NiCu4Ag4 (I4/mmm)

NiCu4Ag4 was derived from RhCu8 (I4/mmm) by replacing 50% of the Cu by Ag in an ordered pattern, then replacing Rh by Ni.

Method
The geometry is from r2SCAN (our DFT code, 500 eV cutoff) under symmetry constraints. Values from the hybrid HSE06 (our DFT code) and PBEsol (our DFT code) follow a separate relaxation.

Computing times, on virtual CPUs of a shared AMD EPYC server
Method | k-points | One run
r2SCAN (our DFT code) | 8×8×8 | 79 s on 1 CPU
r2SCAN (VASP) | 8×8×8 | not given
PBEsol (our DFT code) | 8×8×8 | 52 s on 1 CPU
r2SCAN+rVV10 (our DFT code) | 8×8×8 | 44 s on 1 CPU
HISS (our DFT code) | 8×8×8 | 50 s on 12 CPUs
HSE06 (our DFT code) | 8×8×8 | 36 s on 16 CPUs
PBEsol+DMFT (w2dynamics) | 10×10×10 | not given
One run is the wall time to compute the 9-atom cell from scratch, at fixed geometry with those k-points, plus any analysis of its bands, orbitals and charges, which differs between methods. DMFT's k-points and times are for primitive cells, which can have fewer atoms, and one run covers its bands and all the iterations of its loop.

The properties listed below are for a state with no moment on Ni. HSE06 tends to make a metal's bands too wide and its moments too large, so a GGA is often nearer to measurement. The density of states is a broadened average over interpolated bands, and can be 20% or more from the value at the Fermi level itself.

Structure
The crystal is tetragonal (I4/mmm). Its primitive cell in fractional coordinates:
a, b, c = 6.102, 6.102, 6.102 Å; α, β, γ = 95.32°, 95.32°, 144.53°
Ag 0.3348 0.3348 0.6696
Ag 0.6652 0.6652 0.3304
Ag 0.3348 0.6652 0
Ag 0.6652 0.3348 0
Cu 0 0.3453 0.3453
Cu 0 0.6547 0.6547
Cu 0.3453 0 0.3453
Cu 0.6547 0 0.6547
Ni 0 0 0

Properties
Formation energy (eV/atom): r2SCAN gives 0.161, HSE06 gives 0.139, PBEsol gives 0.132
Volume per atom (Å³): r2SCAN gives 13.95, HSE06 gives 14.39, PBEsol gives 13.63
Bulk modulus (GPa): PBEsol gives 147
Density of states at E_F (states/eV per atom): r2SCAN gives 0.32, HSE06 gives 0.24, PBEsol gives 0.34
Shear modulus (GPa): PBEsol gives 45
Debye temperature from elasticity (K): PBEsol gives 296

It has no band gap in r2SCAN. It has none in HISS or HSE06 either. Dynamical mean-field theory (PBEsol+DMFT in w2dynamics; U = 8.5 eV and J = 0.93 eV on Ni d) describes the paramagnet at 600 K. Such results depend on U and J. The paramagnet is a Fermi liquid. It has a mass enhancement of 1.4 and no large unscreened d moment.

Stability
At 0 K, PBEsol finds no imaginary vibration at the zone centre. In r2SCAN it is unstable against its elements.